Relaxed structures: InN

A uniaxial stress strained InN along [11-20]. Positive strain is tensile. The atoms and the rest of the lattice relaxed, so that the only stress is the imposed one.

InN (P63mc), relaxed in AM05 (SIESTA):
{"group": "P6_3mc", "cell": {"a": 3.559, "c": 5.758}, "sites": [["In", "2b", "1/3", "2/3", 0.9984], ["N", "2b", "1/3", "2/3", 0.3766]]}

InN (P63mc), -0.8% uniaxial strain along [11-20], relaxed in r2SCAN (our DFT code):
{"group": "Cmc2_1", "cell": {"a": 3.519, "b": 6.164, "c": 5.733}, "sites": [["In", "4a", 0, 0.3339, 0.5017], ["N", "4a", 0, 0.3344, 0.1233]]}

InN (P63mc), -0.8% uniaxial strain along [11-20], relaxed in PBEsol (Quantum ESPRESSO):
{"group": "Cmc2_1", "cell": {"a": 3.503, "b": 6.136, "c": 5.713}, "sites": [["In", "4a", 0, 0.3339, 0.5015], ["N", "4a", 0, 0.3345, 0.1235]]}

InN (P63mc), -0.8% uniaxial strain along [11-20], relaxed in vdW-DF2 (VASP):
{"group": "Cmc2_1", "cell": {"a": 3.624, "b": 6.347, "c": 5.942}, "sites": [["In", "4a", 0, 0.3339, 0.5009], ["N", "4a", 0, 0.3343, 0.1241]]}

InN (P63mc), -0.8% uniaxial strain along [11-20], relaxed in PBE0 (VASP):
{"group": "Cmc2_1", "cell": {"a": 3.51, "b": 6.147, "c": 5.716}, "sites": [["In", "4a", 0, 0.3338, 0.5018], ["N", "4a", 0, 0.3344, 0.1232]]}

InN (P63mc), -0.8% uniaxial strain along [11-20], relaxed in HSE06 (VASP):
{"group": "Cmc2_1", "cell": {"a": 3.512, "b": 6.152, "c": 5.717}, "sites": [["In", "4a", 0, 0.3338, 0.5018], ["N", "4a", 0, 0.3345, 0.1232]]}

InN (P63mc), -0.8% uniaxial strain along [11-20], relaxed in AM05 (SIESTA):
{"group": "Cmc2_1", "cell": {"a": 3.531, "b": 6.184, "c": 5.769}, "sites": [["In", "4a", 0, 0.3338, 0.5012], ["N", "4a", 0, 0.3345, 0.1238]]}

InN (P63mc), -1.6% uniaxial strain along [11-20], relaxed in r2SCAN (our DFT code):
{"group": "Cmc2_1", "cell": {"a": 3.491, "b": 6.183, "c": 5.744}, "sites": [["In", "4a", 0, 0.3345, 0.5012], ["N", "4a", 0, 0.3355, 0.1238]]}

InN (P63mc), -1.6% uniaxial strain along [11-20], relaxed in PBEsol (Quantum ESPRESSO):
{"group": "Cmc2_1", "cell": {"a": 3.474, "b": 6.155, "c": 5.724}, "sites": [["In", "4a", 0, 0.3345, 0.501], ["N", "4a", 0, 0.3356, 0.124]]}

InN (P63mc), -1.6% uniaxial strain along [11-20], relaxed in vdW-DF2 (VASP):
{"group": "Cmc2_1", "cell": {"a": 3.595, "b": 6.365, "c": 5.95}, "sites": [["In", "4a", 0, 0.3344, 0.5005], ["N", "4a", 0, 0.3353, 0.1245]]}

InN (P63mc), -1.6% uniaxial strain along [11-20], relaxed in PBE0 (VASP):
{"group": "Cmc2_1", "cell": {"a": 3.482, "b": 6.165, "c": 5.725}, "sites": [["In", "4a", 0, 0.3343, 0.5013], ["N", "4a", 0, 0.3355, 0.1237]]}

InN (P63mc), -1.6% uniaxial strain along [11-20], relaxed in HSE06 (VASP):
{"group": "Cmc2_1", "cell": {"a": 3.483, "b": 6.17, "c": 5.726}, "sites": [["In", "4a", 0, 0.3343, 0.5014], ["N", "4a", 0, 0.3356, 0.1236]]}

InN (P63mc), -1.6% uniaxial strain along [11-20], relaxed in AM05 (SIESTA):
{"group": "Cmc2_1", "cell": {"a": 3.502, "b": 6.202, "c": 5.779}, "sites": [["In", "4a", 0, 0.3343, 0.5007], ["N", "4a", 0, 0.3356, 0.1243]]}

InN (P63mc), -2.4% uniaxial strain along [11-20], relaxed in r2SCAN (our DFT code):
{"group": "Cmc2_1", "cell": {"a": 3.462, "b": 6.202, "c": 5.755}, "sites": [["In", "4a", 0, 0.335, 0.5007], ["N", "4a", 0, 0.3366, 0.1243]]}

InN (P63mc), -2.4% uniaxial strain along [11-20], relaxed in PBEsol (Quantum ESPRESSO):
{"group": "Cmc2_1", "cell": {"a": 3.446, "b": 6.174, "c": 5.735}, "sites": [["In", "4a", 0, 0.335, 0.5005], ["N", "4a", 0, 0.3367, 0.1245]]}

InN (P63mc), -2.4% uniaxial strain along [11-20], relaxed in LDA (VASP):
{"group": "Cmc2_1", "cell": {"a": 3.423, "b": 6.134, "c": 5.702}, "sites": [["In", "4a", 0, 0.3351, 0.5004], ["N", "4a", 0, 0.3367, 0.1246]]}

InN (P63mc), -2.4% uniaxial strain along [11-20], relaxed in vdW-DF2 (VASP):
{"group": "Cmc2_1", "cell": {"a": 3.565, "b": 6.382, "c": 5.96}, "sites": [["In", "4a", 0, 0.3349, 0.5001], ["N", "4a", 0, 0.3362, 0.1249]]}

InN (P63mc), -2.4% uniaxial strain along [11-20], relaxed in PBE0 (VASP):
{"group": "Cmc2_1", "cell": {"a": 3.453, "b": 6.182, "c": 5.733}, "sites": [["In", "4a", 0, 0.3349, 0.5009], ["N", "4a", 0, 0.3366, 0.1241]]}

InN (P63mc), -2.4% uniaxial strain along [11-20], relaxed in HSE06 (VASP):
{"group": "Cmc2_1", "cell": {"a": 3.455, "b": 6.187, "c": 5.734}, "sites": [["In", "4a", 0, 0.3349, 0.501], ["N", "4a", 0, 0.3366, 0.124]]}

InN (P63mc), -2.4% uniaxial strain along [11-20], relaxed in AM05 (SIESTA):
{"group": "Cmc2_1", "cell": {"a": 3.474, "b": 6.22, "c": 5.79}, "sites": [["In", "4a", 0, 0.3347, 0.5002], ["N", "4a", 0, 0.3367, 0.1248]]}

InN (P63mc), -2.4% uniaxial strain along [11-20], other dimensions held, relaxed in r2SCAN (our DFT code):
{"group": "Cmc2_1", "cell": {"a": 3.462, "b": 6.145, "c": 5.722}, "sites": [["In", "4a", 0, 0.3346, 0.5008], ["N", "4a", 0, 0.3357, 0.1242]]}

InN (P63mc), -2.4% uniaxial strain along [11-20], other dimensions held, relaxed in PBEsol (Quantum ESPRESSO):
{"group": "Cmc2_1", "cell": {"a": 3.446, "b": 6.116, "c": 5.703}, "sites": [["In", "4a", 0, 0.3346, 0.5006], ["N", "4a", 0, 0.3358, 0.1244]]}

InN (P63mc), -2.4% uniaxial strain along [11-20], other dimensions held, relaxed in vdW-DF2 (VASP):
{"group": "Cmc2_1", "cell": {"a": 3.565, "b": 6.327, "c": 5.934}, "sites": [["In", "4a", 0, 0.3345, 0.5001], ["N", "4a", 0, 0.3356, 0.1249]]}

InN (P63mc), -2.4% uniaxial strain along [11-20], other dimensions held, relaxed in PBE0 (VASP):
{"group": "Cmc2_1", "cell": {"a": 3.453, "b": 6.129, "c": 5.705}, "sites": [["In", "4a", 0, 0.3345, 0.5009], ["N", "4a", 0, 0.3358, 0.1241]]}

InN (P63mc), -2.4% uniaxial strain along [11-20], other dimensions held, relaxed in HSE06 (VASP):
{"group": "Cmc2_1", "cell": {"a": 3.455, "b": 6.131, "c": 5.707}, "sites": [["In", "4a", 0, 0.3345, 0.5009], ["N", "4a", 0, 0.3358, 0.1241]]}

InN (P63mc), -2.4% uniaxial strain along [11-20], other dimensions held, relaxed in AM05 (SIESTA):
{"group": "Cmc2_1", "cell": {"a": 3.474, "b": 6.165, "c": 5.758}, "sites": [["In", "4a", 0, 0.3344, 0.5003], ["N", "4a", 0, 0.3359, 0.1247]]}
